Relaxed structures: TiSe2

Sheets with different numbers of (0001) layers were taken from layered TiSe2, stacked as in the bulk. Each sheet stands free in vacuum, and its atoms and in-plane lattice relaxed.

A sheet of TiSe2 (P-3m1), 1 layer, relaxed in LDA (GPAW):
3
Lattice="3.4232 0 0 -1.7116 2.9646 0 0 0 16.0945" pbc="T T F"
Se 1.712 0.988 6.497
Ti 0 0 8.047
Se 0 1.976 9.597

A sheet of TiSe2 (P-3m1), 2 layers, relaxed in LDA (GPAW):
6
Lattice="3.4261 0 0 -1.713 2.967 0 0 0 22.0751" pbc="T T F"
Se 1.713 0.989 6.555
Ti 0 0 8.11
Se 0 1.978 9.654
Se 1.713 0.989 12.421
Ti 0 0 13.965
Se 0 1.978 15.52

A sheet of TiSe2 (P-3m1), 3 layers, relaxed in LDA (GPAW):
9
Lattice="3.4287 0 0 -1.7143 2.9693 0 0 0 28.0557" pbc="T T F"
Se 1.714 0.99 6.631
Ti 0 0 8.185
Se 0 1.98 9.728
Se 1.714 0.99 12.481
Ti 0 0 14.028
Se 0 1.98 15.575
Se 1.714 0.99 18.328
Ti 0 0 19.871
Se 0 1.98 21.424
